Relaxed structures: LaRhGa3

One point defect at a time was put into LaRhGa3: Rh-on-Ga antisite (5-fold site); La-on-Ga antisite (5-fold site); Ga-on-Rh antisite. The perfect cell has 25 atoms. Its lattice was held, and the atoms relaxed.

LaRhGa3 (I4mm), relaxed in r2SCAN:
{"group": "I4mm", "cell": {"a": 4.337, "c": 10.507}, "sites": [["Ga", "2a", 0, 0, 0.4056], ["Ga", "4b", 0, 0.5, 0.2536], ["La", "2a", 0, 0, 0.0014], ["Rh", "2a", 0, 0, 0.6381]]}

LaRhGa3 (I4mm), relaxed in r2SCAN+D3(BJ)-ATM:
{"group": "I4mm", "cell": {"a": 4.313, "c": 10.498}, "sites": [["Ga", "2a", 0, 0, 0.4051], ["Ga", "4b", 0, 0.5, 0.254], ["La", "2a", 0, 0, 0.0017], ["Rh", "2a", 0, 0, 0.6374]]}

A neutral Rh-on-Ga antisite (5-fold site) in LaRhGa3 (I4mm), 25-atom cell, relaxed in r2SCAN:
{"group": "I4", "cell": {"a": 9.698, "c": 10.507}, "sites": [["Ga", "4b", 0, 0.5, 0.3588], ["Ga", "8c", 0.0951, 0.703, 0.5084], ["Ga", "8c", 0.1002, 0.194, 0.3564], ["Ga", "8c", 0.1007, 0.2022, 0.8522], ["La", "2a", 0, 0, 0.6055], ["La", "8c", 0.0949, 0.7058, 0.1028], ["Rh", "2a", 0, 0, 0.2259], ["Rh", "2a", 0, 0, 0.973], ["Rh", "8c", 0.1025, 0.6968, 0.7401]]}

A neutral Rh-on-Ga antisite (5-fold site) in LaRhGa3 (I4mm), 25-atom cell, relaxed in PBEsol:
{"group": "I4", "cell": {"a": 9.607, "c": 10.445}, "sites": [["Ga", "4b", 0, 0.5, 0.3594], ["Ga", "8c", 0.0954, 0.7029, 0.508], ["Ga", "8c", 0.0998, 0.194, 0.3566], ["Ga", "8c", 0.1005, 0.2023, 0.8526], ["La", "2a", 0, 0, 0.6061], ["La", "8c", 0.0952, 0.7057, 0.103], ["Rh", "2a", 0, 0, 0.2241], ["Rh", "2a", 0, 0, 0.975], ["Rh", "8c", 0.1028, 0.6964, 0.7391]]}

A neutral Rh-on-Ga antisite (5-fold site) in LaRhGa3 (I4mm), 25-atom cell, relaxed in r2SCAN+D3(BJ)-ATM:
{"group": "I4", "cell": {"a": 9.645, "c": 10.498}, "sites": [["Ga", "4b", 0, 0.5, 0.3592], ["Ga", "8c", 0.0951, 0.7029, 0.5079], ["Ga", "8c", 0.1002, 0.1941, 0.3569], ["Ga", "8c", 0.1009, 0.2026, 0.8526], ["La", "2a", 0, 0, 0.6057], ["La", "8c", 0.095, 0.7058, 0.1029], ["Rh", "2a", 0, 0, 0.2255], ["Rh", "2a", 0, 0, 0.9734], ["Rh", "8c", 0.1025, 0.6968, 0.7393]]}

A neutral La-on-Ga antisite (5-fold site) in LaRhGa3 (I4mm), 25-atom cell, relaxed in r2SCAN:
{"group": "I4", "cell": {"a": 9.698, "c": 10.507}, "sites": [["Ga", "4b", 0, 0.5, 0.3573], ["Ga", "8c", 0.093, 0.7102, 0.5127], ["Ga", "8c", 0.1003, 0.1987, 0.3485], ["Ga", "8c", 0.1212, 0.2316, 0.8477], ["La", "2a", 0, 0, 0.6181], ["La", "2a", 0, 0, 0.997], ["La", "8c", 0.095, 0.6908, 0.0972], ["Rh", "2a", 0, 0, 0.2304], ["Rh", "8c", 0.0924, 0.7046, 0.7442]]}

A neutral La-on-Ga antisite (5-fold site) in LaRhGa3 (I4mm), 25-atom cell, relaxed in PBEsol:
{"group": "I4", "cell": {"a": 9.607, "c": 10.445}, "sites": [["Ga", "4b", 0, 0.5, 0.3588], ["Ga", "8c", 0.0929, 0.7109, 0.5133], ["Ga", "8c", 0.0983, 0.1984, 0.3486], ["Ga", "8c", 0.1217, 0.2324, 0.8482], ["La", "2a", 0, 0, 0.62], ["La", "2a", 0, 0, 0.9933], ["La", "8c", 0.0947, 0.6921, 0.0967], ["Rh", "2a", 0, 0, 0.2267], ["Rh", "8c", 0.0927, 0.7041, 0.7441]]}

A neutral La-on-Ga antisite (5-fold site) in LaRhGa3 (I4mm), 25-atom cell, relaxed in r2SCAN+D3(BJ)-ATM:
{"group": "I4", "cell": {"a": 9.645, "c": 10.498}, "sites": [["Ga", "4b", 0, 0.5, 0.3576], ["Ga", "8c", 0.0928, 0.7102, 0.5124], ["Ga", "8c", 0.1001, 0.1986, 0.3491], ["Ga", "8c", 0.1214, 0.2319, 0.848], ["La", "2a", 0, 0, 0.6184], ["La", "2a", 0, 0, 0.9968], ["La", "8c", 0.0949, 0.6915, 0.097], ["Rh", "2a", 0, 0, 0.2298], ["Rh", "8c", 0.0924, 0.7046, 0.7437]]}

A neutral Ga-on-Rh antisite in LaRhGa3 (I4mm), 25-atom cell, relaxed in r2SCAN:
{"group": "I4", "cell": {"a": 9.698, "c": 10.507}, "sites": [["Ga", "2a", 0, 0, 0.5915], ["Ga", "2a", 0, 0, 0.8294], ["Ga", "4b", 0, 0.5, 0.4545], ["Ga", "8c", 0.1, 0.7025, 0.1082], ["Ga", "8c", 0.1013, 0.2033, 0.9572], ["Ga", "8c", 0.1025, 0.2043, 0.4519], ["La", "2a", 0, 0, 0.2096], ["La", "8c", 0.0989, 0.7, 0.6984], ["Rh", "8c", 0.0996, 0.6982, 0.3397]]}

A neutral Ga-on-Rh antisite in LaRhGa3 (I4mm), 25-atom cell, relaxed in PBEsol:
{"group": "I4", "cell": {"a": 9.607, "c": 10.445}, "sites": [["Ga", "2a", 0, 0, 0.5909], ["Ga", "2a", 0, 0, 0.8269], ["Ga", "4b", 0, 0.5, 0.4557], ["Ga", "8c", 0.1, 0.7028, 0.1081], ["Ga", "8c", 0.1005, 0.2021, 0.9573], ["Ga", "8c", 0.1025, 0.2047, 0.4523], ["La", "2a", 0, 0, 0.2106], ["La", "8c", 0.0989, 0.6997, 0.6987], ["Rh", "8c", 0.1, 0.6979, 0.3391]]}

A neutral Ga-on-Rh antisite in LaRhGa3 (I4mm), 25-atom cell, relaxed in r2SCAN+D3(BJ)-ATM:
{"group": "I4", "cell": {"a": 9.645, "c": 10.498}, "sites": [["Ga", "2a", 0, 0, 0.5919], ["Ga", "2a", 0, 0, 0.8289], ["Ga", "4b", 0, 0.5, 0.455], ["Ga", "8c", 0.0999, 0.7024, 0.1077], ["Ga", "8c", 0.1011, 0.2029, 0.9573], ["Ga", "8c", 0.1024, 0.2041, 0.4525], ["La", "2a", 0, 0, 0.2097], ["La", "8c", 0.099, 0.6999, 0.6986], ["Rh", "8c", 0.0997, 0.6983, 0.3391]]}
